Relaxed structures: WHfTiO6

In WHfTiO6, every Ti atom was replaced by V, Nb or Mo. Each began in the structure of WHfTiO6, and the atoms and the lattice relaxed within its symmetry.

WHfTiO6 (P1), relaxed in r2SCANh (our DFT code):
9
Lattice="4.9053 -2.2024 0.025 5.3127 2.9457 -0.0062 0.0086 -0.0144 6.8995" pbc="T T T"
O 6.457 0.199 1.27
O 3.834 0.467 1.343
Ti 2.672 1.461 2.317
O 1.836 0.313 3.421
O 8.373 0.446 3.435
Hf 2.439 -1.09 4.61
O 6.267 1.113 5.637
O 3.914 -0.355 5.66
W 5.122 0.348 6.88

WHfMoO6 (P1), spin-polarized, not the ground state, relaxed in optPBE-vdW (VASP):
9
Lattice="4.6517 -1.8339 -0.4626 5.3024 3.0335 0.1912 -0.2623 0.9597 7.0606" pbc="T T T"
O 6.071 1.28 1.008
O 3.473 1.204 1.054
Mo 7.283 0.239 2.015
O 8.24 1.287 3.214
O 1.854 0.81 3.571
Hf 7.685 2.238 4.903
O 5.907 1.683 5.462
O 3.467 0.356 5.968
W 4.479 1.699 6.75

WHfMoO6 (P1), spin-polarized, not the ground state, relaxed in HSE06 (our DFT code):
9
Lattice="4.5232 -1.7842 -0.3823 5.2596 3.2434 0.0822 -0.2216 0.7087 7.0527" pbc="T T T"
O 3.325 1.205 0.905
O 5.899 1.251 1.057
Mo 7.085 0.184 2.106
O 8.045 1.252 3.268
O 1.864 0.66 3.558
Hf 7.631 2.383 4.831
O 5.858 1.965 5.502
O 3.642 0.296 5.809
W 4.457 1.643 6.727

WHfMoO6 (P1), spin-polarized, not the ground state, relaxed in r2SCANh (our DFT code):
9
Lattice="4.4209 -1.6721 -0.3559 5.2323 3.2786 0.0985 -0.1707 0.6679 7.0637" pbc="T T T"
O 3.244 1.156 0.927
O 5.807 1.388 1.088
Mo 6.973 0.312 2.15
O 8.001 1.363 3.278
O 1.821 0.731 3.624
Hf 7.6 2.459 4.861
O 5.831 2.036 5.531
O 3.685 0.283 5.815
W 4.45 1.645 6.757

WHfNbO6 (P1), held on the lattice of WHfTiO6, relaxed in PBEsol (our DFT code):
9
Lattice="5.1035 -2.4526 0.0232 5.327 2.8338 -0.0129 0.0041 -0.0213 6.8999" pbc="T T T"
O 6.657 -0.262 1.136
O 4.11 0.657 1.372
Nb 7.851 -0.996 2.366
O 1.872 0.221 3.445
O 8.595 0.349 3.452
Hf 7.765 1.634 4.649
O 6.31 0.597 5.416
O 3.769 -0.495 5.865
W 5.242 0.093 6.848

WHfNbO6 (P1), held on the lattice of WHfTiO6, relaxed in HSE06 (our DFT code):
9
Lattice="5.073 -2.4421 0.0125 5.2998 2.8314 -0.0163 -0.0056 -0.0114 6.8953" pbc="T T T"
O 6.624 -0.228 1.15
O 4.042 0.644 1.361
Nb 7.792 -0.99 2.374
O 1.837 0.194 3.408
O 8.56 0.349 3.426
Hf 7.732 1.632 4.634
O 6.299 0.607 5.428
O 3.749 -0.443 5.819
W 5.201 0.124 6.856
